Relaxed structures: Ba3ZrTi2O9

Hydrostatic pressure was applied to Ba3ZrTi2O9. The atoms and the lattice relaxed at each pressure.

Ba3ZrTi2O9 (Pmm2), at 4 GPa, relaxed in r2SCAN (VASP):
{"group": "Pmm2", "cell": {"a": 4.05, "b": 12.026, "c": 4.105}, "sites": [["Ba", "1a", 0, 0, 0.009], ["Ba", "2g", 0, 0.3249, 0.0028], ["O", "1b", 0, 0.5, 0.4946], ["O", "1c", 0.5, 0, 0.4833], ["O", "1d", 0.5, 0.5, 0.9948], ["O", "2g", 0, 0.163, 0.4918], ["O", "2h", 0.5, 0.1629, 0.9744], ["O", "2h", 0.5, 0.3233, 0.4868], ["Ti", "2h", 0.5, 0.1626, 0.5249], ["Zr", "1d", 0.5, 0.5, 0.4967]]}

Ba3ZrTi2O9 (Pmm2), at 4 GPa, relaxed in PBE (GPAW):
{"group": "Pmm2", "cell": {"a": 4.07, "b": 12.089, "c": 4.146}, "sites": [["Ba", "1a", 0, 0, 0.0116], ["Ba", "2g", 0, 0.3255, 0.0044], ["O", "1b", 0, 0.5, 0.4936], ["O", "1c", 0.5, 0, 0.4817], ["O", "1d", 0.5, 0.5, 0.9943], ["O", "2g", 0, 0.1633, 0.4908], ["O", "2h", 0.5, 0.1631, 0.9709], ["O", "2h", 0.5, 0.3242, 0.4859], ["Ti", "2h", 0.5, 0.1628, 0.5284], ["Zr", "1d", 0.5, 0.5, 0.4976]]}

Ba3ZrTi2O9 (Pmm2), at 8 GPa, relaxed in r2SCAN (VASP):
{"group": "Pmm2", "cell": {"a": 4.023, "b": 11.957, "c": 4.06}, "sites": [["Ba", "1a", 0, 0, 0.0063], ["Ba", "2g", 0, 0.325, 0.0012], ["O", "1b", 0, 0.5, 0.4951], ["O", "1c", 0.5, 0, 0.4848], ["O", "1d", 0.5, 0.5, 0.9948], ["O", "2g", 0, 0.163, 0.4924], ["O", "2h", 0.5, 0.1629, 0.9791], ["O", "2h", 0.5, 0.3234, 0.4877], ["Ti", "2h", 0.5, 0.1626, 0.5209], ["Zr", "1d", 0.5, 0.5, 0.4963]]}

Ba3ZrTi2O9 (Pmm2), at 8 GPa, relaxed in PBE (GPAW):
{"group": "Pmm2", "cell": {"a": 4.042, "b": 12.016, "c": 4.093}, "sites": [["Ba", "1a", 0, 0, 0.0083], ["Ba", "2g", 0, 0.3256, 0.0024], ["O", "1b", 0, 0.5, 0.4947], ["O", "1c", 0.5, 0, 0.4832], ["O", "1d", 0.5, 0.5, 0.9947], ["O", "2g", 0, 0.1633, 0.4914], ["O", "2h", 0.5, 0.1631, 0.9762], ["O", "2h", 0.5, 0.3242, 0.4867], ["Ti", "2h", 0.5, 0.1629, 0.5243], ["Zr", "1d", 0.5, 0.5, 0.4968]]}

Ba3ZrTi2O9 (Pmm2), at 16 GPa, relaxed in r2SCAN (VASP):
{"group": "Pmm2", "cell": {"a": 3.977, "b": 11.834, "c": 3.99}, "sites": [["Ba", "1a", 0, 0, 0.0018], ["Ba", "2g", 0, 0.3252, 0.9987], ["O", "1b", 0, 0.5, 0.4959], ["O", "1c", 0.5, 0, 0.4882], ["O", "1d", 0.5, 0.5, 0.9952], ["O", "2g", 0, 0.1631, 0.4936], ["O", "2h", 0.5, 0.1631, 0.987], ["O", "2h", 0.5, 0.3235, 0.49], ["Ti", "2h", 0.5, 0.1627, 0.5121], ["Zr", "1d", 0.5, 0.5, 0.4959]]}

Ba3ZrTi2O9 (Pmm2), at 16 GPa, relaxed in PBE (GPAW):
{"group": "Pmm2", "cell": {"a": 3.993, "b": 11.885, "c": 4.014}, "sites": [["Ba", "1a", 0, 0, 0.0034], ["Ba", "2g", 0, 0.3257, 0.9996], ["O", "1b", 0, 0.5, 0.4958], ["O", "1c", 0.5, 0, 0.4862], ["O", "1d", 0.5, 0.5, 0.995], ["O", "2g", 0, 0.1633, 0.4927], ["O", "2h", 0.5, 0.1633, 0.9845], ["O", "2h", 0.5, 0.3243, 0.4886], ["Ti", "2h", 0.5, 0.1629, 0.5162], ["Zr", "1d", 0.5, 0.5, 0.4961]]}
